Relaxed structures from a DFT study of H on N's site in Si2ON2 (Cmc21)

They can include metastable forms and reference structures, such as a clean host or a free molecule. Learned potentials proposed many of the starting structures, and made any amorphous part.

A periodic cell (HN31O16Si32, charge +2), relaxed in DD-RSH-CAM:
80
Lattice="8.8846 -5.5009 0 -8.8846 -5.5009 0 0 -5.5009 -9.712" pbc="T T T"
Si 2.84 -12.849 -9.695
Si -7.329 -10.145 -9.665
Si 1.49 -10.099 -9.677
O -0.011 -15.484 -9.455
O -4.383 -12.757 -9.499
O 4.414 -12.678 -9.469
O -0.069 -9.864 -9.5
N -2.416 -14.462 -8.97
N -1.96 -11.705 -8.951
N 6.876 -11.723 -8.981
N 2.387 -14.347 -8.878
N -6.845 -11.635 -8.943
N 2.006 -11.554 -8.903
N -2.538 -8.967 -8.948
N 2.194 -8.678 -8.766
Si 1.433 -7.149 -7.741
Si -1.58 -11.855 -7.287
Si 1.556 -11.762 -7.251
Si -2.877 -9.119 -7.278
Si 6.077 -9.119 -7.322
Si -5.937 -8.88 -7.294
O -0.023 -6.822 -7.255
Si -1.614 -6.4 -7.337
O 4.484 -9.421 -7.184
Si 2.939 -9.116 -7.193
O 0.005 -12.087 -7.07
O -4.479 -9.403 -7.02
N 6.948 -10.396 -6.561
N -2.444 -13.136 -6.533
N 2.485 -13.002 -6.475
N -2.004 -10.372 -6.521
N 1.98 -10.305 -6.461
N -2.494 -7.622 -6.528
N 2.477 -7.611 -6.491
H -6.793 -10.058 -6.329
Si -1.598 -10.219 -4.857
Si -2.847 -7.451 -4.854
Si 6.029 -7.471 -4.872
Si -1.563 -4.716 -4.898
Si 1.547 -10.135 -4.805
Si 2.862 -7.4 -4.834
Si -5.986 -7.342 -4.801
O 0.04 -4.388 -4.822
O -0.029 -9.917 -4.652
O 4.445 -7.202 -4.687
Si 1.598 -4.594 -4.741
O -4.413 -7.12 -4.626
N -1.973 -11.719 -4.099
N -2.487 -8.958 -4.105
N 6.436 -8.972 -4.115
N -6.406 -8.847 -4.05
N -1.912 -6.207 -4.117
N 2.04 -6.087 -4.073
N 1.996 -11.612 -4.043
N 2.4 -8.855 -4.048
Si -2.884 -3.596 -2.453
Si -2.839 -9.092 -2.436
Si 2.848 -9.03 -2.4
Si 7.31 -6.357 -2.434
Si -7.317 -6.27 -2.393
Si -1.559 -6.326 -2.44
Si 1.598 -6.254 -2.39
Si 2.909 -3.52 -2.39
O 0.009 -12.106 -2.202
O -4.421 -9.322 -2.187
O 4.418 -9.32 -2.248
O 0.029 -6.502 -2.228
N -1.968 -10.359 -1.681
N -2.406 -7.606 -1.678
N 6.408 -7.611 -1.676
N -6.38 -7.523 -1.653
N -2.021 -4.856 -1.672
N 1.97 -10.281 -1.608
N 2.457 -7.523 -1.632
N 1.99 -4.744 -1.604
Si -2.792 -7.475 -0.019
Si -5.931 -7.333 -0.043
Si -1.638 -4.703 -0.012
Si 7.308 -4.735 -0.023
Si -2.903 -1.969 -0.023

A periodic cell (HN31O16Si32, charge +1, net moment 1 μB), relaxed in DD-RSH-CAM:
80
Lattice="8.8846 -5.5009 0 -8.8846 -5.5009 0 0 -5.5009 -9.712" pbc="T T T"
Si 2.82 -12.908 -9.695
Si -7.339 -10.179 -9.655
Si 2.897 -7.41 -9.703
O -0.033 -15.477 -9.456
O 4.4 -12.737 -9.482
O -4.419 -12.637 -9.513
O -0.003 -9.881 -9.521
N -2.467 -14.422 -8.963
N 6.815 -11.678 -8.967
N 2.373 -14.389 -8.857
N -6.911 -11.682 -8.911
N -1.951 -11.676 -8.949
N 1.976 -11.63 -8.931
N -2.484 -8.94 -8.945
N 2.464 -8.897 -8.932
Si -1.569 -11.825 -7.286
Si 1.562 -11.752 -7.273
Si -2.879 -9.098 -7.284
Si 2.898 -9.086 -7.281
Si 6.035 -9.074 -7.303
Si 1.421 -6.569 -7.349
Si -1.68 -6.365 -7.319
Si -5.962 -8.898 -7.244
O -0.131 -6.822 -7.184
O 0.008 -12.074 -7.057
O -4.472 -9.409 -7.06
O 4.462 -9.347 -7.077
N 6.913 -10.353 -6.554
H 1.603 -5.25 -6.568
N -2.435 -13.096 -6.526
N 2.514 -12.958 -6.479
N -1.994 -10.34 -6.517
N 1.965 -10.285 -6.497
N -2.568 -7.59 -6.524
N 2.465 -7.601 -6.512
Si -1.595 -10.187 -4.854
Si 2.883 -7.424 -4.856
Si 6.045 -7.45 -4.866
Si -1.549 -4.69 -4.902
Si 1.55 -10.133 -4.835
Si -2.87 -7.425 -4.845
Si -5.998 -7.335 -4.798
Si 1.633 -4.595 -4.833
O 0.056 -4.39 -4.833
O -0.025 -9.895 -4.654
O 4.461 -7.211 -4.68
O -4.428 -7.101 -4.578
N -1.981 -11.683 -4.091
N -2.483 -8.927 -4.097
N 2.415 -8.872 -4.059
N 6.47 -8.941 -4.103
N -6.415 -8.844 -4.061
N -1.927 -6.177 -4.119
N 2.057 -6.098 -4.124
N 1.978 -11.607 -4.048
Si -2.854 -9.059 -2.428
Si 2.856 -9.05 -2.407
Si -7.321 -6.279 -2.389
Si -1.553 -6.31 -2.445
Si 1.608 -6.277 -2.442
Si 7.299 -6.324 -2.426
Si -2.866 -3.58 -2.448
Si 2.886 -3.523 -2.396
O 4.434 -9.33 -2.263
O 0.034 -6.536 -2.28
O -0.007 -12.073 -2.204
O -4.432 -9.296 -2.2
N -1.986 -10.329 -1.671
N -2.424 -7.571 -1.672
N 6.402 -7.587 -1.673
N -1.983 -4.83 -1.67
N 1.995 -4.792 -1.661
N 1.976 -10.295 -1.601
N -6.421 -7.539 -1.64
N 2.453 -7.55 -1.648
Si -2.842 -7.422 -0.012
Si -1.577 -4.678 -0.008
Si 7.274 -4.697 -0.006
Si 1.571 -4.644 -0.003
Si -2.907 -1.957 -0.018

A periodic cell (HN31O16Si32), relaxed in DD-RSH-CAM:
80
Lattice="8.8846 -5.5009 0 -8.8846 -5.5009 0 0 -5.5009 -9.712" pbc="T T T"
Si 1.595 -10.147 -9.7
Si 2.905 -7.397 -9.683
Si 2.791 -12.948 -9.636
Si -7.342 -10.177 -9.607
O -0.053 -15.522 -9.463
O 4.381 -12.793 -9.495
O -4.401 -12.627 -9.516
O 0.013 -9.883 -9.529
N -2.463 -14.426 -8.971
N -1.926 -11.681 -8.951
N 6.754 -11.681 -8.987
N -6.92 -11.696 -8.902
N 1.995 -11.623 -8.901
N -2.494 -8.953 -8.947
N 2.488 -8.895 -8.917
N 2.315 -14.397 -8.759
O -0.218 -7.126 -7.381
Si 1.306 -6.633 -7.381
Si -1.689 -6.435 -7.358
Si -1.544 -11.82 -7.285
Si -2.941 -9.112 -7.285
Si 2.919 -9.064 -7.261
Si 6.074 -9.098 -7.305
Si 1.605 -11.746 -7.235
O -4.509 -9.424 -7.061
O 4.492 -9.333 -7.061
Si -6.076 -9.016 -7.055
O 0.034 -12.038 -7.042
H 1.079 -5.404 -6.663
N 6.984 -10.39 -6.585
N -2.385 -13.117 -6.535
N -2.013 -10.343 -6.522
N 1.988 -10.259 -6.473
N -2.624 -7.595 -6.526
N 2.444 -7.581 -6.518
N 2.551 -12.926 -6.44
Si 1.759 -4.5 -4.982
Si -1.603 -10.182 -4.864
Si 6.067 -7.468 -4.882
Si 2.883 -7.383 -4.869
Si -1.454 -4.694 -4.924
Si 1.554 -10.096 -4.819
Si -2.869 -7.405 -4.845
Si -5.977 -7.286 -4.766
O 0.13 -4.363 -4.842
O -0.032 -9.886 -4.662
O 4.481 -7.246 -4.725
O -4.404 -7.035 -4.524
N -1.979 -11.686 -4.1
N 6.508 -8.959 -4.125
N -2.49 -8.921 -4.101
N -1.873 -6.181 -4.138
N 2.121 -6.029 -4.145
N 1.998 -11.551 -4.013
N -6.398 -8.777 -4.021
N 2.394 -8.819 -4.041
Si -1.515 -6.303 -2.458
Si 1.651 -6.234 -2.467
Si -2.855 -3.591 -2.473
Si -2.851 -9.047 -2.431
Si 2.851 -9.019 -2.392
Si 7.301 -6.325 -2.434
Si -7.309 -6.246 -2.362
Si 2.886 -3.486 -2.385
O 4.438 -9.318 -2.297
O 0.071 -6.503 -2.3
O -0.002 -12.048 -2.205
O -4.425 -9.254 -2.175
N -1.997 -10.332 -1.683
N -2.388 -7.565 -1.676
N 6.408 -7.598 -1.687
N -1.975 -4.833 -1.674
N 1.984 -10.266 -1.564
N -6.417 -7.51 -1.614
N 2.446 -7.532 -1.618
N 2.023 -4.77 -1.644
Si -2.826 -7.419 -0.016
Si -1.564 -4.676 -0.007
Si 7.256 -4.715 -0.015
Si -2.932 -1.98 -0.033

A periodic cell (HN31O16Si32, charge -1, net moment 1 μB), relaxed in DD-RSH-CAM:
80
Lattice="8.8846 -5.5009 0 -8.8846 -5.5009 0 0 -5.5009 -9.712" pbc="T T T"
Si -1.567 -10.196 -9.705
Si 1.596 -10.152 -9.686
Si 2.87 -7.402 -9.671
O -0.034 -15.442 -9.594
Si 2.84 -12.937 -9.641
Si -7.32 -10.175 -9.599
O -4.421 -12.657 -9.526
O 4.432 -12.717 -9.495
O 0.006 -9.913 -9.502
N -2.469 -14.444 -8.956
N 6.861 -11.699 -8.964
N -6.895 -11.679 -8.873
N -1.951 -11.696 -8.941
N 2.008 -11.629 -8.904
N -2.485 -8.958 -8.939
N 2.472 -8.899 -8.914
N 2.389 -14.384 -8.819
H 0.834 -4.853 -7.352
Si -1.551 -11.829 -7.277
Si -2.94 -9.106 -7.278
Si 6.035 -9.1 -7.291
Si -1.634 -6.412 -7.304
Si 1.609 -11.746 -7.241
Si 2.868 -9.006 -7.248
Si 1.358 -6.3 -7.222
O 0.029 -12.039 -7.058
O -4.505 -9.398 -7.068
O 4.452 -9.306 -7.068
Si -6.102 -9.036 -7.096
O -0.137 -6.973 -7.136
N 6.917 -10.384 -6.553
N -2.395 -13.119 -6.523
N 2.539 -12.936 -6.461
N -2.014 -10.347 -6.516
N 1.97 -10.252 -6.476
N -2.597 -7.598 -6.521
N 2.454 -7.523 -6.493
Si 1.767 -4.676 -5.074
Si -1.597 -10.19 -4.858
Si 6.076 -7.483 -4.864
Si -1.454 -4.715 -4.916
O 0.131 -4.456 -4.869
Si 1.562 -10.125 -4.815
Si -6.011 -7.361 -4.783
Si -2.882 -7.423 -4.843
Si 2.891 -7.41 -4.846
O 4.497 -7.284 -4.676
O -0.027 -9.905 -4.644
O -4.429 -7.095 -4.54
N -1.974 -11.693 -4.092
N 6.543 -8.964 -4.102
N -6.431 -8.863 -4.067
N -2.489 -8.935 -4.094
N -1.906 -6.193 -4.116
N 2.151 -6.096 -4.056
N 1.989 -11.599 -4.025
N 2.419 -8.869 -4.032
Si -2.829 -3.597 -2.456
Si -2.88 -9.065 -2.429
Si 2.872 -9.041 -2.381
Si -7.3 -6.26 -2.364
Si -1.522 -6.33 -2.445
Si 1.651 -6.269 -2.431
Si 7.302 -6.325 -2.426
Si 2.845 -3.521 -2.419
O 4.467 -9.321 -2.283
O 0.061 -6.547 -2.273
O -0.002 -12.023 -2.201
O -4.455 -9.269 -2.201
N -2.04 -10.351 -1.67
N -2.408 -7.587 -1.665
N 6.441 -7.61 -1.667
N -1.967 -4.852 -1.66
N 2.024 -10.296 -1.568
N 2.472 -7.552 -1.606
N -6.441 -7.543 -1.619
N 2.001 -4.79 -1.627
Si -2.848 -7.441 -0.006
Si 7.281 -4.71 -0.015
Si -2.884 -1.968 -0.01

A periodic cell (HN31O16Si32, charge -2), relaxed in DD-RSH-CAM:
80
Lattice="8.8846 -5.5009 0 -8.8846 -5.5009 0 0 -5.5009 -9.712" pbc="T T T"
Si 2.858 -12.919 -9.657
Si -1.577 -10.187 -9.709
Si 1.59 -10.154 -9.685
O -0.025 -15.436 -9.609
Si 2.847 -7.395 -9.628
O -4.43 -12.674 -9.519
O 4.446 -12.642 -9.526
Si -7.304 -10.17 -9.536
O -0.004 -9.911 -9.502
N -2.459 -14.437 -8.961
N 6.872 -11.688 -8.973
N -2.497 -8.945 -8.952
N 2.455 -14.359 -8.871
N -1.973 -11.686 -8.947
N 1.996 -11.63 -8.907
N 2.464 -8.911 -8.901
N -6.864 -11.658 -8.788
H -7.876 -10.051 -7.429
Si -1.575 -11.82 -7.283
Si -2.971 -9.091 -7.287
Si 6.037 -9.108 -7.297
Si -1.61 -6.4 -7.314
Si 1.595 -11.762 -7.244
Si 2.872 -9.048 -7.238
O -0.109 -6.908 -7.172
O 0.003 -12.027 -7.075
O -4.525 -9.361 -7.093
O 4.462 -9.362 -7.091
Si -6.184 -9.06 -7.107
Si 1.418 -6.26 -7.066
N 6.924 -10.378 -6.556
N -2.419 -13.115 -6.529
N 2.502 -12.941 -6.464
N -2.034 -10.339 -6.523
N 1.968 -10.283 -6.465
N -2.576 -7.59 -6.53
N 2.48 -7.604 -6.46
Si 1.752 -4.8 -5.211
Si -1.605 -10.185 -4.868
Si 6.074 -7.49 -4.863
Si -2.895 -7.418 -4.857
Si -1.44 -4.716 -4.918
O 0.13 -4.451 -4.851
Si 1.565 -10.158 -4.804
Si 2.892 -7.452 -4.82
Si -6.039 -7.411 -4.786
O -0.031 -9.916 -4.654
O 4.502 -7.318 -4.642
O -4.444 -7.103 -4.57
N -1.978 -11.691 -4.101
N 6.546 -8.967 -4.103
N -6.442 -8.898 -4.068
N -2.494 -8.93 -4.097
N -1.916 -6.193 -4.119
N 1.982 -11.627 -4.009
N 2.422 -8.915 -4.007
N 2.165 -6.133 -4.042
Si -1.522 -6.328 -2.451
Si -2.831 -3.595 -2.459
Si -2.895 -9.06 -2.433
Si 2.865 -9.061 -2.353
Si 1.657 -6.274 -2.439
Si 7.303 -6.318 -2.433
Si 2.824 -3.524 -2.432
O 4.47 -9.324 -2.267
O 0.058 -6.55 -2.272
Si -7.296 -6.269 -2.343
O -0.007 -12.014 -2.198
O -4.465 -9.259 -2.191
N -2.043 -10.343 -1.677
N -2.416 -7.58 -1.669
N 6.446 -7.605 -1.677
N -1.966 -4.85 -1.664
N -6.463 -7.555 -1.583
N 2.475 -7.553 -1.613
N 1.998 -4.797 -1.622
N 2.03 -10.316 -1.533
Si -2.86 -7.44 -0.01
Si 7.295 -4.702 -0.021
Si -2.88 -1.949 -0.02

A periodic cell (HN31O16Si32, charge -3, net moment 1 μB), relaxed in DD-RSH-CAM:
80
Lattice="8.8846 -5.5009 0 -8.8846 -5.5009 0 0 -5.5009 -9.712" pbc="T T T"
Si 2.857 -12.952 -9.664
Si -2.876 -12.939 -9.711
Si -1.575 -10.183 -9.705
Si 1.6 -10.176 -9.684
Si 2.821 -7.408 -9.657
O -0.025 -15.399 -9.645
Si -7.301 -10.184 -9.601
O -4.446 -12.682 -9.52
O 4.449 -12.649 -9.543
O 0.002 -9.934 -9.508
N 6.869 -11.665 -8.96
N -2.456 -14.429 -8.947
N 2.473 -14.404 -8.913
N -6.946 -11.697 -8.908
N -1.986 -11.679 -8.941
N 1.999 -11.656 -8.918
N -2.462 -8.925 -8.947
N 2.474 -8.929 -8.915
H -7.929 -10.021 -7.43
Si -1.562 -11.819 -7.28
Si -2.928 -9.069 -7.279
Si 6.039 -9.104 -7.281
Si -1.556 -6.378 -7.303
Si 1.621 -11.805 -7.249
Si 2.865 -9.028 -7.243
O -0.057 -6.857 -7.22
O 0.013 -12.041 -7.09
O 4.464 -9.36 -7.089
O -4.465 -9.304 -7.079
Si -6.184 -9.242 -7.116
Si 1.477 -6.105 -7.091
N -2.425 -13.103 -6.521
N 2.514 -13.001 -6.503
N 6.94 -10.362 -6.527
N -1.996 -10.331 -6.521
N 1.977 -10.296 -6.488
N -2.511 -7.577 -6.516
N 2.486 -7.576 -6.487
Si 1.625 -4.77 -5.189
Si -1.584 -10.184 -4.864
Si 6.042 -7.468 -4.86
Si -2.898 -7.428 -4.859
Si -1.496 -4.708 -4.863
Si 1.587 -10.167 -4.827
Si -6.047 -7.453 -4.835
Si 2.869 -7.417 -4.849
O -0.011 -9.92 -4.648
O 4.48 -7.248 -4.642
O -4.451 -7.141 -4.596
O 0.039 -4.442 -4.593
N -1.975 -11.688 -4.1
N 6.461 -8.955 -4.096
N -6.454 -8.902 -4.059
N -2.477 -8.932 -4.092
N -1.975 -6.192 -4.091
N 1.99 -11.647 -4.049
N 2.443 -8.911 -4.043
N 2.125 -6.134 -4.037
Si -2.893 -9.063 -2.432
Si 2.849 -9.052 -2.382
Si -7.288 -6.288 -2.384
Si -1.543 -6.324 -2.439
Si 1.636 -6.276 -2.442
Si 7.308 -6.317 -2.434
Si -2.856 -3.58 -2.443
Si 2.826 -3.538 -2.443
O -0.002 -12.032 -2.221
O -4.46 -9.284 -2.199
O 4.451 -9.31 -2.237
O 0.034 -6.556 -2.248
N -2.039 -10.343 -1.675
N -2.431 -7.583 -1.658
N 6.448 -7.595 -1.669
N -1.985 -4.841 -1.656
N 2.008 -10.317 -1.599
N -6.447 -7.565 -1.618
N 2.459 -7.558 -1.624
N 1.996 -4.805 -1.623
Si 7.3 -4.689 -0.019
Si -2.873 -1.933 -0.008

A periodic cell (HN31O16Si32, charge -4), relaxed in DD-RSH-CAM:
80
Lattice="8.8846 -5.5009 0 -8.8846 -5.5009 0 0 -5.5009 -9.712" pbc="T T T"
Si 2.853 -12.985 -9.659
Si -2.88 -12.942 -9.699
Si -7.288 -10.205 -9.652
Si -1.572 -10.182 -9.699
Si 1.61 -10.195 -9.68
Si -2.871 -7.432 -9.709
Si 2.812 -7.421 -9.683
O -0.017 -15.39 -9.623
O 4.448 -12.655 -9.551
O -4.449 -12.691 -9.507
O 0.007 -9.947 -9.512
N 2.488 -14.449 -8.953
N -7.029 -11.751 -9.03
N -2.449 -14.43 -8.938
N -1.987 -11.679 -8.935
N 1.998 -11.677 -8.921
N 6.862 -11.658 -8.95
N -2.449 -8.921 -8.942
N 2.489 -8.944 -8.925
Si -1.552 -11.819 -7.273
Si -2.936 -9.076 -7.272
Si 6.049 -9.108 -7.269
O -0.021 -6.804 -7.256
Si -1.525 -6.376 -7.296
Si 1.642 -11.825 -7.241
Si 2.871 -9.018 -7.248
O 0.021 -12.036 -7.091
H -7.97 -9.71 -7.132
Si -6.255 -9.426 -7.103
O 4.473 -9.364 -7.088
O -4.458 -9.33 -7.083
Si 1.567 -6.026 -7.112
N -2.422 -13.101 -6.512
N 2.536 -13.001 -6.51
N 6.948 -10.361 -6.506
N -1.979 -10.332 -6.515
N 1.977 -10.285 -6.503
N -2.484 -7.582 -6.509
N 2.516 -7.561 -6.502
Si 1.569 -4.727 -5.177
Si -1.565 -10.188 -4.861
Si -6.043 -7.475 -4.86
Si 6.033 -7.46 -4.854
Si -2.892 -7.437 -4.858
Si 2.863 -7.39 -4.86
Si 1.608 -10.169 -4.838
Si -1.506 -4.706 -4.835
O 0.006 -9.925 -4.642
O -4.441 -7.169 -4.589
O 4.478 -7.21 -4.636
O 0 -4.426 -4.46
N -1.965 -11.69 -4.094
N 2.008 -11.648 -4.068
N 6.425 -8.953 -4.091
N -2.454 -8.936 -4.084
N 2.461 -8.902 -4.064
N -1.986 -6.197 -4.078
N -6.474 -8.879 -4.029
N 2.107 -6.137 -4.024
Si -2.88 -9.073 -2.428
Si 2.842 -9.044 -2.4
Si -7.268 -6.306 -2.409
Si -1.547 -6.324 -2.429
Si 1.632 -6.277 -2.436
Si 7.327 -6.325 -2.43
Si -2.865 -3.576 -2.433
Si 2.84 -3.546 -2.447
O 0.014 -12.063 -2.237
O -4.442 -9.32 -2.202
O 4.444 -9.304 -2.225
O 0.026 -6.558 -2.222
N -2.012 -10.346 -1.67
N 1.988 -10.313 -1.654
N 6.454 -7.593 -1.661
N -6.401 -7.57 -1.645
N -2.435 -7.588 -1.648
N 2.457 -7.561 -1.629
N -1.996 -4.841 -1.648
N 2.002 -4.808 -1.617
Si 7.314 -4.69 -0.008
